Relaxed structures from a DFT study of Mg on Hf's site in HfSiO4 (I41/amd)

They can include metastable forms and reference structures, such as a clean host or a free molecule. Learned potentials proposed many of the starting structures, and made any amorphous part.

A periodic cell (Hf15MgO64Si16, charge -2), relaxed in r2SCAN:
96
Lattice="6.5812 -6.5812 5.9708 6.5812 6.5812 5.9708 -6.5812 -6.5812 5.9708" pbc="T T T"
O -1.223 -1.646 2.661
O 1.224 -1.646 2.66
Si 0 -1.646 3.731
Hf 3.296 1.648 3.733
O 3.301 -2.862 4.143
O 3.3 -0.431 4.144
O 0 -2.87 4.802
O 0 -0.423 4.802
Hf 0.001 -4.944 5.219
Si 3.317 -1.647 5.242
O -4.498 -4.944 5.631
O -2.069 -4.933 5.643
O 2.069 -4.933 5.643
O 4.499 -4.944 5.631
O 2.07 1.64 5.643
O 4.498 1.651 5.632
O 2.054 -1.647 6.279
O 4.495 -1.646 6.337
Si -3.291 -4.936 6.716
Si 3.291 -4.936 6.716
Hf 0 -1.647 6.723
Mg 6.582 -1.641 6.714
Si 3.291 1.644 6.717
Hf 6.581 4.934 6.711
O 0.001 -6.148 7.138
O 0 -3.721 7.123
O 6.582 -3.732 7.095
O 6.582 0.442 7.095
O 6.582 -6.174 7.154
O 6.582 2.882 7.155
O -3.294 -6.158 7.79
O 3.295 -6.158 7.79
O -3.283 -3.73 7.802
O 3.284 -3.729 7.802
O 3.284 0.436 7.801
O 3.294 2.866 7.791
Hf -3.283 -8.227 8.214
Hf 3.284 -8.228 8.213
Si 0.001 -4.928 8.215
Si 6.582 -4.911 8.19
Hf 3.344 -1.646 8.189
Si 6.581 1.62 8.191
O -1.218 -8.225 8.595
O 1.219 -8.226 8.595
O -1.221 -1.646 8.619
O 1.221 -1.646 8.62
O 5.3 -1.646 8.749
O 7.862 -1.646 8.747
O -1.229 -4.912 9.272
O 1.23 -4.911 9.273
O 5.367 -4.927 9.289
O 7.798 -4.928 9.288
O 5.366 1.635 9.289
O 7.797 1.635 9.289
Si 0 -8.227 9.696
Hf 3.287 -4.933 9.701
Si 0 -1.646 9.702
Si 6.581 -1.646 9.707
Hf 3.287 1.641 9.7
Hf 9.876 1.64 9.703
O 3.282 -9.442 10.114
O 3.282 -7.012 10.115
O 3.262 -2.876 10.132
O 9.899 -2.876 10.131
O 3.263 -0.417 10.132
O 9.899 -0.417 10.131
O -0.001 -9.511 10.651
O 0.001 -6.95 10.66
O 0.001 -2.867 10.784
O 6.582 -2.865 10.809
O 0.001 -0.426 10.785
O 6.581 -0.428 10.809
Hf -0.001 -11.465 11.214
Si 3.266 -8.227 11.213
Hf -0.001 -4.99 11.213
Hf 6.582 -4.93 11.19
Si 3.282 -1.646 11.19
Si 9.881 -1.646 11.189
O 2.083 -4.93 11.602
O 4.512 -4.94 11.613
O 4.528 -8.228 12.25
O 2.088 -8.227 12.308
O 2.074 -1.646 12.281
O 4.503 -1.647 12.265
O 8.66 -1.646 12.265
O 11.089 -1.646 12.28
Si 3.29 -4.937 12.687
Hf 6.582 -1.645 12.687
O 6.582 -6.153 13.093
O 6.581 -3.724 13.11
O 3.297 -6.144 13.771
O 3.287 -3.716 13.761
Hf 3.238 -8.227 14.162
Si 6.582 -4.946 14.185
O 5.352 -4.966 15.241
O 7.811 -4.966 15.243

A periodic cell (Hf15MgO64Si16), relaxed in r2SCAN:
96
Lattice="6.5812 -6.5812 5.9708 6.5812 6.5812 5.9708 -6.5812 -6.5812 5.9708" pbc="T T T"
O -1.207 -1.679 2.653
O 1.227 -1.653 2.694
Si -0.013 -1.658 3.746
Hf 3.287 1.625 3.747
O 3.307 -2.849 4.142
O 3.272 -0.43 4.156
O -0.06 -2.857 4.849
O -0.065 -0.451 4.836
Hf -0.008 -4.953 5.217
Si 3.291 -1.645 5.245
O -4.498 -4.917 5.646
O 2.062 -4.883 5.63
O 4.494 -4.933 5.624
O 2.079 1.641 5.648
O 4.513 1.63 5.634
O -2.073 -4.915 5.651
O 2.032 -1.661 6.286
O 4.473 -1.615 6.329
Si -3.29 -4.912 6.732
Si 3.285 -4.911 6.704
Hf 0.029 -1.658 6.723
Si 3.303 1.637 6.722
Hf 6.619 4.946 6.738
Mg 6.382 -1.708 6.939
O 0.042 -6.156 7.122
O 6.594 -3.744 7.106
O 6.539 0.45 7.064
O 6.597 2.875 7.141
O 6.586 -6.179 7.167
O -0.05 -3.722 7.165
O -3.278 -6.139 7.807
O 3.284 -6.142 7.754
O -3.309 -3.706 7.832
O 3.294 -3.708 7.8
O 3.281 0.433 7.81
O 3.324 2.861 7.788
Hf -3.276 -8.213 8.234
Hf 3.33 -8.219 8.157
Si 0.014 -4.959 8.223
Si 6.594 -4.919 8.204
Hf 3.343 -1.629 8.216
Si 6.568 1.611 8.189
O 1.256 -8.33 8.536
O 1.24 -1.653 8.616
O 7.868 -1.662 8.636
O -1.186 -1.643 8.615
O -1.178 -8.103 8.679
O 5.335 -1.654 8.741
O -1.174 -5.054 9.344
O 7.801 -4.952 9.309
O 1.236 -4.92 9.292
O 5.378 -4.913 9.296
O 5.359 1.636 9.292
O 7.783 1.641 9.284
Si 0.082 -8.404 9.638
Hf 3.311 -4.884 9.684
Si 6.629 -1.655 9.694
Si 0.038 -1.647 9.705
Hf 3.275 1.642 9.708
Hf 9.87 1.665 9.702
O 3.346 -6.962 10.006
O 3.197 -9.418 10.096
O 3.287 -2.848 10.143
O 3.284 -0.41 10.147
O 9.951 -2.869 10.154
O 9.916 -0.424 10.15
O -0.078 -9.596 10.636
O 0.567 -7.151 10.745
O 0.016 -2.869 10.785
O 6.639 -2.864 10.798
O 0.026 -0.449 10.799
O 6.638 -0.437 10.786
Si 3.124 -8.136 11.064
Hf -0.006 -11.522 11.229
Hf 6.579 -4.936 11.196
Si 3.312 -1.63 11.216
Si 9.92 -1.644 11.218
Hf 0.031 -4.891 11.253
O 4.514 -4.951 11.621
O 2.095 -4.918 11.608
O 1.534 -7.828 11.7
O 4.087 -8.213 12.339
O 2.102 -1.642 12.308
O 4.535 -1.637 12.294
O 8.691 -1.649 12.259
O 11.129 -1.641 12.288
Si 3.299 -4.938 12.703
Hf 6.611 -1.65 12.658
O 6.575 -6.176 13.085
O 6.551 -3.732 13.122
O 3.232 -6.157 13.783
O 3.319 -3.713 13.777
Si 6.569 -4.972 14.185
Hf 3.318 -8.214 14.321
O 5.338 -5.031 15.236
O 7.8 -4.984 15.243

A periodic cell (Hf15MgO64Si16, charge +2), relaxed in r2SCAN:
96
Lattice="6.5812 -6.5812 5.9708 6.5812 6.5812 5.9708 -6.5812 -6.5812 5.9708" pbc="T T T"
O -1.212 -1.706 2.651
O 1.214 -1.705 2.651
Si 0.001 -1.642 3.736
Hf 3.272 1.654 3.745
O 3.296 -2.871 4.151
O 3.32 -0.433 4.169
O 0.001 -2.967 4.668
O 0 -0.459 4.83
Si 3.288 -1.662 5.24
Hf -0.001 -4.99 5.324
O -4.507 -4.959 5.649
O 4.508 -4.959 5.65
O 2.091 1.647 5.649
O 4.541 1.663 5.643
O -2.073 -4.948 5.666
O 2.073 -4.949 5.665
O 6.582 -0.17 6.009
O 2.041 -1.663 6.282
O 4.482 -1.679 6.336
Si -3.298 -4.943 6.733
Si 3.297 -4.943 6.732
Hf 0.001 -1.616 6.748
Si 3.313 1.651 6.722
Hf 6.581 4.997 6.696
Mg 6.583 -1.975 6.886
O 6.582 -3.852 7.141
O 0.002 -3.699 7.096
O 6.582 2.797 7.091
O 6.582 -6.226 7.196
O -0.001 -6.144 7.178
O -3.294 -6.152 7.824
O 3.294 -6.153 7.823
O -3.313 -3.722 7.808
O 3.311 -3.721 7.807
O 3.297 0.433 7.795
O 3.307 2.867 7.797
Hf -3.286 -8.233 8.214
Hf 3.287 -8.233 8.213
Si 0 -4.885 8.198
Hf 3.338 -1.635 8.213
Si 6.581 -4.996 8.252
Si 6.58 2.189 8.538
O -1.217 -8.24 8.637
O 1.217 -8.237 8.639
O -1.22 -1.604 8.62
O 1.22 -1.603 8.62
O 5.341 -1.618 8.692
O 7.823 -1.622 8.694
O 5.367 -4.975 9.33
O 7.795 -4.975 9.33
O -1.217 -4.836 9.271
O 1.216 -4.839 9.272
O 5.33 1.637 9.29
O 7.83 1.634 9.288
Si -0.001 -8.347 9.684
Hf 3.309 -4.927 9.715
Si -0.001 -1.553 9.681
Si 6.581 -1.624 9.714
Hf 3.244 1.636 9.722
Hf 9.918 1.635 9.723
O 3.286 -9.451 10.12
O 3.264 -7.014 10.139
O 3.286 -2.862 10.133
O 9.878 -2.864 10.135
O 3.282 -0.419 10.131
O 9.882 -0.419 10.131
O -0.009 -6.856 10.578
O 0 -9.442 10.809
O 6.58 -2.856 10.798
O 0 -2.76 10.783
O -0.001 -0.373 10.793
O 6.581 -0.424 10.829
Hf 0 -4.742 11.078
Hf 0 -11.478 11.236
Si 3.295 -8.243 11.21
Hf 6.581 -4.919 11.217
Si 3.294 -1.638 11.202
Si 9.869 -1.638 11.202
O 2.039 -4.918 11.613
O 4.489 -4.932 11.619
O 2.101 -8.261 12.305
O 4.542 -8.246 12.253
O 2.072 -1.639 12.28
O 4.506 -1.637 12.289
O 8.656 -1.637 12.289
O 11.091 -1.641 12.279
Si 3.267 -4.93 12.692
Hf 6.581 -1.651 12.676
O 6.581 -6.132 13.103
O 6.581 -3.707 13.108
O 3.283 -6.148 13.766
O 3.272 -3.715 13.768
Hf 3.244 -8.217 14.185
Si 6.581 -4.92 14.187
O 5.364 -4.914 15.258
O 7.797 -4.914 15.259

A periodic cell (Hf15MgO64Si16, charge -1, atomic moments summing to 0.9 μB), relaxed in r2SCAN:
96
Lattice="6.5812 -6.5812 5.9708 6.5812 6.5812 5.9708 -6.5812 -6.5812 5.9708" pbc="T T T"
O -1.222 -1.646 2.66
O 1.223 -1.646 2.66
Si 0 -1.646 3.731
Hf 3.295 1.647 3.732
O 3.299 -2.862 4.145
O 3.298 -0.43 4.146
O 0 -2.869 4.802
O 0 -0.423 4.802
Hf 0 -4.945 5.221
Si 3.314 -1.647 5.239
O -4.501 -4.945 5.634
O -2.07 -4.934 5.641
O 2.07 -4.934 5.642
O 4.501 -4.945 5.635
O 2.07 1.642 5.641
O 4.501 1.652 5.635
O 2.057 -1.647 6.28
O 4.501 -1.645 6.332
Si -3.29 -4.937 6.716
Si 3.29 -4.938 6.717
Hf 0 -1.647 6.723
Mg 6.582 -1.643 6.715
Si 3.29 1.645 6.717
Hf 6.581 4.934 6.71
O 0.001 -6.15 7.139
O 0 -3.72 7.123
O 6.582 -3.726 7.1
O 6.583 0.435 7.101
O 6.582 -6.171 7.152
O 6.582 2.878 7.152
O -3.293 -6.157 7.792
O 3.293 -6.158 7.792
O -3.283 -3.727 7.799
O 3.283 -3.726 7.799
O 3.283 0.434 7.798
O 3.293 2.865 7.792
Hf -3.282 -8.227 8.212
Hf 3.283 -8.228 8.211
Si 0.001 -4.929 8.213
Si 6.581 -4.913 8.193
Hf 3.336 -1.646 8.193
Si 6.581 1.622 8.194
O -1.219 -8.226 8.598
O 1.22 -8.226 8.598
O -1.221 -1.646 8.62
O 1.221 -1.646 8.62
O 5.3 -1.646 8.747
O 7.863 -1.646 8.746
O -1.228 -4.909 9.273
O 1.229 -4.909 9.274
O 5.365 -4.929 9.288
O 7.798 -4.93 9.287
O 5.366 1.637 9.288
O 7.798 1.637 9.287
Si 0 -8.227 9.695
Hf 3.288 -4.934 9.7
Si 0 -1.646 9.702
Si 6.582 -1.646 9.708
Hf 3.289 1.642 9.701
Hf 9.874 1.642 9.703
O 3.283 -9.443 10.116
O 3.284 -7.011 10.117
O 3.262 -2.875 10.13
O 9.901 -2.875 10.13
O 3.262 -0.417 10.13
O 9.901 -0.417 10.13
O 0 -9.51 10.655
O 0.001 -6.947 10.659
O 0 -2.868 10.784
O 6.582 -2.866 10.805
O 0.001 -0.425 10.785
O 6.582 -0.427 10.806
Hf -0.001 -11.472 11.21
Si 3.268 -8.228 11.21
Hf -0.001 -4.982 11.21
Hf 6.582 -4.929 11.192
Si 3.283 -1.646 11.19
Si 9.88 -1.646 11.19
O 2.08 -4.929 11.605
O 4.512 -4.939 11.612
O 2.082 -8.226 12.303
O 4.525 -8.228 12.252
O 2.074 -1.647 12.282
O 4.505 -1.647 12.264
O 8.658 -1.647 12.264
O 11.089 -1.647 12.281
Si 3.291 -4.936 12.687
Hf 6.582 -1.645 12.687
O 6.581 -6.153 13.092
O 6.581 -3.723 13.111
O 3.298 -6.147 13.769
O 3.289 -3.716 13.763
Hf 3.246 -8.227 14.165
Si 6.582 -4.945 14.184
O 5.352 -4.967 15.243
O 7.81 -4.967 15.244

A periodic cell (Hf15MgO64Si16, charge +1, atomic moments summing to 0.9 μB), relaxed in r2SCAN:
96
Lattice="6.5812 -6.5812 5.9708 6.5812 6.5812 5.9708 -6.5812 -6.5812 5.9708" pbc="T T T"
O -1.226 -1.508 2.604
O 1.226 -1.507 2.604
Si 0 -1.587 3.648
Hf 3.283 1.648 3.745
O 0.001 -3.165 4.117
O 3.246 -2.861 4.135
O 3.319 -0.429 4.171
O -0.001 -0.587 4.894
Si 3.268 -1.662 5.245
Hf 0 -5.099 5.303
O -4.492 -4.942 5.647
O 4.492 -4.94 5.649
O -2.056 -4.938 5.662
O 2.056 -4.941 5.662
O 2.098 1.648 5.652
O 4.563 1.652 5.663
O 6.619 -0.18 6.011
O 2.004 -1.703 6.275
O 4.46 -1.674 6.338
Si -3.285 -4.932 6.732
Si 3.285 -4.934 6.733
Si 3.321 1.643 6.73
Hf 6.58 5.028 6.69
Hf 0.001 -1.561 6.843
Mg 6.56 -1.978 6.902
O 0.003 -3.686 7.027
O 6.582 -6.173 7.137
O -0.003 -6.137 7.187
O 6.583 -3.832 7.166
O 6.583 2.872 7.216
O -3.261 -6.145 7.817
O 3.263 -6.149 7.816
O -3.313 -3.726 7.82
O 3.307 -3.73 7.822
O 3.255 0.421 7.793
O 3.333 2.864 7.802
Hf -3.292 -8.223 8.214
Hf 3.292 -8.223 8.211
Si -0.001 -4.846 8.182
Hf 3.356 -1.645 8.206
Si 6.582 -4.994 8.251
O -1.219 -1.599 8.647
O 1.217 -1.599 8.647
O -1.217 -8.236 8.651
O 1.217 -8.23 8.658
O 5.34 -1.645 8.697
O 7.819 -1.644 8.694
Si 6.582 2.308 8.717
O 5.376 -5.016 9.341
O 7.789 -5.017 9.341
O -1.206 -4.794 9.273
O 1.202 -4.806 9.277
O 5.333 1.476 9.263
O 7.83 1.476 9.262
Si -0.003 -8.341 9.697
Hf 3.3 -4.932 9.712
Si 6.581 -1.671 9.709
Si -0.001 -1.537 9.709
Hf 3.279 1.626 9.712
Hf 9.883 1.627 9.716
O 3.337 -9.441 10.104
O 3.265 -7.008 10.143
O 3.291 -2.874 10.137
O 9.87 -2.876 10.138
O 3.29 -0.429 10.135
O 9.872 -0.43 10.135
O -0.037 -6.832 10.591
O 0.001 -9.414 10.838
O 6.582 -2.898 10.799
O 0.001 -2.742 10.808
O -0.001 -0.348 10.793
O 6.581 -0.496 10.863
Hf 0.001 -4.698 11.119
Si 3.318 -8.242 11.212
Hf 6.583 -4.934 11.221
Si 9.865 -1.651 11.202
Si 3.298 -1.649 11.202
Hf 0 -11.456 11.252
O 2.026 -4.921 11.627
O 4.488 -4.93 11.623
O 4.575 -8.285 12.248
O 2.119 -8.255 12.304
O 4.509 -1.65 12.295
O 8.653 -1.651 12.296
O 2.075 -1.641 12.272
O 11.088 -1.644 12.27
Si 3.263 -4.936 12.699
Hf 6.581 -1.674 12.704
O 6.581 -6.108 13.126
O 6.583 -3.703 13.116
O 3.323 -6.16 13.76
O 3.248 -3.718 13.774
Hf 3.223 -8.225 14.183
Si 6.582 -4.897 14.216
O 5.359 -4.888 15.273
O 7.802 -4.888 15.275

A periodic cell (Hf41MgO168Si42, charge -2), relaxed in r2SCAN:
252
Lattice="-13.1625 0 5.9708 -6.5812 -13.1625 0 3.2906 3.2906 14.927" pbc="T T T"
O -4.491 -8.227 0.365
Si -3.287 -4.933 0.747
O -6.582 -10.316 1.127
O -6.581 -12.754 1.189
O -9.871 -12.74 1.823
O -3.275 -6.137 1.837
O -3.29 -3.713 1.824
Si -6.582 -11.49 2.222
Si -6.581 -4.962 2.223
Hf -3.291 -1.645 2.241
O -1.218 -1.651 2.656
O -5.362 -1.639 2.656
O -7.859 -8.227 2.772
O -5.306 -8.226 2.771
O -11.95 -11.53 3.32
O -7.793 -11.51 3.325
O -7.793 -4.943 3.325
O -5.369 -4.943 3.325
Hf -9.867 -11.506 3.728
Si -6.582 -8.226 3.735
Hf -9.866 -4.949 3.73
Hf -3.297 -4.947 3.73
Si -6.581 -1.646 3.731
O -9.872 -2.865 4.145
O -3.29 -2.863 4.147
O -3.288 -0.427 4.147
O -9.904 -9.458 4.166
O -9.904 -6.996 4.166
O -3.262 -6.995 4.166
O -13.149 -9.443 4.807
O -6.582 -9.44 4.846
O -13.149 -7.005 4.807
O -6.583 -7.013 4.845
O -6.58 -2.861 4.812
O -6.583 -0.43 4.813
O 0 -0.43 4.813
Hf -13.162 -11.513 5.22
Hf -6.582 -11.502 5.218
Si -9.886 -8.227 5.222
Hf -6.58 -4.951 5.219
Hf -13.162 -4.931 5.223
Si -9.871 -1.648 5.222
Si -3.289 -1.645 5.223
O -17.654 -11.531 5.627
O -15.229 -11.518 5.641
O -11.092 -11.528 5.642
O -8.655 -11.522 5.642
O -11.09 -4.924 5.643
O -8.655 -4.931 5.642
O -4.505 -4.93 5.642
O -2.069 -4.926 5.644
O -15.215 -8.226 6.275
O -11.094 -8.226 6.317
O -8.67 -8.227 6.308
O -4.5 -8.227 6.309
O -11.084 -1.649 6.306
O -8.654 -1.647 6.303
O -4.506 -1.644 6.304
O -2.073 -1.645 6.304
Si -16.45 -11.519 6.717
Si -9.873 -11.52 6.717
Hf -13.182 -8.223 6.72
Hf -6.585 -8.225 6.709
Si -9.872 -4.933 6.718
Si -3.289 -4.934 6.72
Hf -13.163 -1.623 6.71
Hf -6.58 -1.649 6.713
O -13.16 -10.304 7.129
O -6.584 -10.301 7.141
O -6.585 -6.151 7.138
O -13.159 -6.145 7.13
O -13.161 -3.711 7.13
O -6.584 -3.716 7.131
O -6.581 0.425 7.133
O 0.001 0.425 7.134
O -16.439 -10.316 7.808
O -9.875 -10.305 7.799
O -3.288 -6.152 7.796
O -9.875 -6.149 7.799
O -9.87 -3.718 7.8
O -3.289 -3.715 7.796
O -9.87 0.422 7.794
O -3.291 0.427 7.797
Si -13.164 -11.518 8.21
Hf -16.525 -8.225 8.181
Hf -9.881 -8.227 8.205
Hf -3.295 -8.224 8.21
Si -13.162 -4.928 8.209
Si -6.582 -4.933 8.21
Hf -9.873 -1.644 8.211
Hf -3.29 -1.648 8.214
Si -0.001 1.643 8.211
O -14.391 -8.226 8.611
O -11.952 -8.226 8.632
O -7.807 -8.227 8.623
O -5.368 -8.228 8.624
O -11.942 -1.651 8.628
O -7.798 -1.646 8.621
O -5.367 -1.644 8.622
O -1.213 -1.645 8.622
O -18.533 -11.51 9.296
O -14.377 -11.524 9.292
O -11.946 -11.517 9.289
O -14.374 -4.926 9.293
O -11.944 -4.933 9.289
O -7.8 -4.932 9.29
O -5.364 -4.932 9.282
O -1.218 1.64 9.291
O 1.215 1.643 9.291
Hf -16.461 -11.504 9.7
Si -13.184 -8.227 9.695
Si -6.588 -8.228 9.699
Hf -9.866 -4.937 9.706
Hf -3.288 -4.937 9.712
Si -13.162 -1.643 9.702
Si -6.583 -1.645 9.702
Si 0.003 -1.645 9.703
Hf -3.29 1.643 9.705
O -16.426 -9.457 10.136
O -9.874 -9.446 10.117
O -9.875 -7.011 10.117
O -3.291 -7.02 10.111
O -9.87 -2.861 10.119
O -3.289 -2.851 10.111
O -9.87 -0.428 10.115
O -3.291 -0.428 10.108
O -13.171 -9.442 10.781
O -6.594 -9.447 10.776
O -13.17 -7.011 10.781
O -6.588 -7.011 10.777
O -13.16 -2.861 10.783
O -6.586 -2.862 10.778
O -6.588 -0.426 10.777
O 0.009 -0.425 10.777
Si -16.448 -8.226 11.192
Si -9.873 -8.229 11.195
Si -3.291 -8.233 11.199
Hf -13.164 -4.936 11.194
Hf -6.565 -4.938 11.201
Si -9.868 -1.642 11.196
Si -3.29 -1.639 11.201
Hf -6.585 1.644 11.195
Hf -0.001 1.646 11.199
O -17.671 -11.523 11.612
O -15.235 -11.525 11.613
O -11.088 -4.937 11.607
O -8.656 -4.938 11.608
O -4.502 -4.934 11.575
O -2.073 -4.935 11.573
O -4.509 1.638 11.609
O -2.078 1.637 11.609
O 2.076 1.655 11.61
O -4.522 -8.256 12.254
O -15.236 -8.227 12.283
O -11.092 -8.23 12.271
O -8.657 -8.229 12.274
O -11.087 -1.644 12.273
O -8.653 -1.644 12.276
O -4.521 -1.618 12.256
O -2.06 -1.617 12.256
Hf -13.167 -8.225 12.686
Hf -6.57 -8.22 12.688
Si -9.871 -4.939 12.69
Si -3.287 -4.936 12.683
Hf -6.569 -1.653 12.69
Hf -0.01 -1.653 12.691
Hf -13.161 -1.643 12.685
Si -9.873 1.642 12.688
Si -3.293 1.625 12.695
O -13.163 -10.3 13.101
O -6.591 -10.302 13.098
O -13.155 -6.151 13.099
O -6.574 -6.148 13.094
O -13.153 -3.719 13.1
O -6.575 -3.725 13.095
O -6.589 0.431 13.098
O 0.008 0.431 13.097
O -3.289 -6.213 13.646
O -3.288 -3.662 13.65
O -16.454 -10.304 13.767
O -9.876 -10.307 13.761
O -9.88 -6.16 13.763
O -9.879 -3.718 13.763
O -9.874 0.427 13.769
O -3.293 0.417 13.778
Hf -9.871 -8.234 14.181
Hf -3.291 -8.154 14.208
Si -13.153 -4.935 14.182
Si -6.556 -4.936 14.198
Hf -3.289 -1.718 14.21
Hf -9.869 -1.649 14.181
Si -6.584 1.645 14.18
Si -0.001 1.645 14.179
O -14.378 -8.228 14.594
O -11.947 -8.229 14.589
O -7.805 -8.229 14.595
O -5.38 -8.24 14.583
O -11.945 -1.644 14.591
O -7.804 -1.644 14.596
O -5.38 -1.632 14.584
O -1.2 -1.632 14.584
O -14.375 -4.935 15.249
O -7.82 -4.937 15.231
O -11.938 -4.936 15.261
O -5.382 -4.936 15.293
O -7.801 1.646 15.258
O -5.37 1.646 15.26
O -1.216 1.647 15.259
O 1.214 1.645 15.26
Si -13.161 -8.228 15.673
Si -6.584 -8.229 15.673
Hf -9.853 -4.94 15.683
Mg -3.291 -4.934 15.672
Si -6.583 -1.642 15.674
Hf -9.874 1.649 15.676
Hf -3.291 1.622 15.668
O -9.875 -9.45 16.084
O -16.453 -9.445 16.077
O -9.876 -7.019 16.085
O -9.874 -2.856 16.085
O -3.29 -2.847 16.055
O -9.874 -0.426 16.088
O -3.29 -0.409 16.115
O -13.155 -9.447 16.747
O -13.157 -7.011 16.748
O -13.156 -2.862 16.749
O -6.583 -0.421 16.75
O -6.597 -7.025 16.763
O -6.596 -2.846 16.763
Hf -6.512 -4.936 17.139
Si -9.875 -8.235 17.165
Hf -13.166 -4.937 17.171
Si -9.874 -1.643 17.169
Hf -6.58 1.646 17.169
O -11.081 -4.936 17.582
O -8.645 -4.936 17.567
O -4.509 1.65 17.582
O -8.657 1.653 17.58
O -15.223 -8.256 18.225
O -11.092 -8.23 18.245
O -11.091 -1.643 18.246
O -8.658 -1.634 18.248
Hf -13.175 -8.22 18.66
Si -9.853 -4.934 18.653
Si -9.872 1.666 18.666
O -13.168 -6.148 19.066
O -13.167 -3.724 19.065
O -6.575 2.859 19.07
O -9.872 0.436 19.734
O -9.871 2.874 19.75
Si -13.187 -4.936 20.168
O -11.939 -1.643 20.567
